Relaxed structures: NbRu2Fe

Films of NbRu2Fe with (110) faces were cut to different thicknesses. Each has the bulk's composition, and bare surfaces. The in-plane lattice was held at the bulk's, and all atoms relaxed.

The (110) surface of NbRu2Fe (P4/mmm), 4.4 Å film, spin-polarized, relaxed in PBEsol:
8
Lattice="5.8887 0 0 0 4.3867 0 0 0 15.1918" pbc="T T F"
Nb 0 2.193 6.424
Fe 2.944 2.193 6.471
Ru 1.496 0 6.723
Ru 4.392 0 6.723
Ru 1.496 2.193 8.469
Ru 4.392 2.193 8.469
Fe 2.944 0 8.72
Nb 0 0 8.768

The (110) surface of NbRu2Fe (P4/mmm), 6.6 Å film, spin-polarized, relaxed in PBEsol:
12
Lattice="5.8887 0 0 0 4.3867 0 0 0 17.3835" pbc="T T F"
Nb 0 2.193 6.465
Fe 2.944 2.193 6.507
Ru 1.544 0 6.664
Ru 4.344 0 6.664
Nb 0 0 8.692
Fe 2.944 0 8.692
Ru 1.506 2.193 8.692
Ru 4.383 2.193 8.692
Ru 1.544 0 10.719
Ru 4.344 0 10.719
Nb 0 2.193 10.918
Fe 2.944 2.193 10.877

The (110) surface of NbRu2Fe (P4/mmm), 6.6 Å film, spin-polarized, relaxed in r2SCAN (doubtful):
12
Lattice="6.0111 0 0 0 4.4067 0 0 0 17.3835" pbc="T T F"
Nb 0 2.203 6.456
Fe 3.006 2.203 6.53
Ru 1.55 0 6.638
Ru 4.461 0 6.638
Nb 0 0 8.692
Fe 3.006 0 8.692
Ru 1.525 2.203 8.692
Ru 4.486 2.203 8.692
Ru 1.55 0 10.746
Ru 4.461 0 10.746
Nb 0 2.203 10.928
Fe 3.006 2.203 10.854

The (110) surface of NbRu2Fe (P4/mmm), 8.8 Å film, spin-polarized, relaxed in PBEsol:
16
Lattice="5.8887 0 0 0 4.3867 0 0 0 19.5753" pbc="T T F"
Nb 0 2.193 6.441
Fe 2.944 2.193 6.51
Ru 1.544 0 6.678
Ru 4.345 0 6.678
Nb 0 0 8.66
Fe 2.944 0 8.738
Ru 1.52 2.193 8.667
Ru 4.369 2.193 8.667
Fe 2.944 2.193 10.838
Ru 1.52 0 10.908
Ru 4.369 0 10.908
Nb 0 2.193 10.915
Ru 1.544 2.193 12.897
Ru 4.345 2.193 12.897
Nb 0 0 13.135
Fe 2.944 0 13.066

The (110) surface of NbRu2Fe (P4/mmm), 8.8 Å film, spin-polarized, relaxed in r2SCAN:
16
Lattice="6.0111 0 0 0 4.4067 0 0 0 19.5753" pbc="T T F"
Nb 0 2.203 6.419
Fe 3.006 2.203 6.528
Ru 1.546 0 6.65
Ru 4.465 0 6.65
Nb 0 0 8.643
Fe 3.006 0 8.711
Ru 1.533 2.203 8.681
Ru 4.478 2.203 8.681
Ru 1.533 0 10.895
Ru 4.478 0 10.895
Nb 0 2.203 10.932
Fe 3.006 2.203 10.864
Ru 1.546 2.203 12.925
Ru 4.465 2.203 12.925
Fe 3.006 0 13.047
Nb 0 0 13.156

The (110) surface of NbRu2Fe (P4/mmm), 11.0 Å film, spin-polarized, relaxed in PBEsol:
20
Lattice="5.8887 0 0 0 4.3867 0 0 0 21.7671" pbc="T T F"
Nb 0 2.193 6.439
Fe 2.944 2.193 6.509
Ru 1.543 0 6.673
Ru 4.346 0 6.673
Nb 0 0 8.643
Fe 2.944 0 8.733
Ru 1.523 2.193 8.69
Ru 4.366 2.193 8.69
Ru 1.528 0 10.884
Ru 4.36 0 10.884
Nb 0 2.193 10.884
Fe 2.944 2.193 10.884
Fe 2.944 0 13.034
Nb 0 0 13.124
Ru 1.523 2.193 13.077
Ru 4.366 2.193 13.077
Ru 1.543 0 15.095
Ru 4.346 0 15.095
Nb 0 2.193 15.328
Fe 2.944 2.193 15.258

The (110) surface of NbRu2Fe (P4/mmm), 11.0 Å film, spin-polarized, relaxed in r2SCAN:
20
Lattice="6.0111 0 0 0 4.4067 0 0 0 21.7671" pbc="T T F"
Nb 0 2.203 6.411
Fe 3.006 2.203 6.517
Ru 1.551 0 6.652
Ru 4.46 0 6.652
Nb 0 0 8.621
Fe 3.006 0 8.715
Ru 1.536 2.203 8.693
Ru 4.475 2.203 8.693
Ru 1.543 0 10.884
Ru 4.468 0 10.884
Nb 0 2.203 10.884
Fe 3.006 2.203 10.884
Nb 0 0 13.146
Fe 3.006 0 13.052
Ru 1.536 2.203 13.074
Ru 4.475 2.203 13.074
Ru 1.551 0 15.115
Ru 4.46 0 15.115
Fe 3.006 2.203 15.25
Nb 0 2.203 15.357
